Relaxed structures: YZn

In YZn, every Y atom was replaced by La or Au. Each began in the structure of YZn, and the atoms and the lattice relaxed within its symmetry.

LaZn (Pm-3m), held on the lattice of YZn, relaxed in PBEsol (VASP):
{"group": "Pm-3m", "cell": {"a": 3.52}, "sites": [["La", "1a", 0, 0, 0], ["Zn", "1b", 0.5, 0.5, 0.5]]}
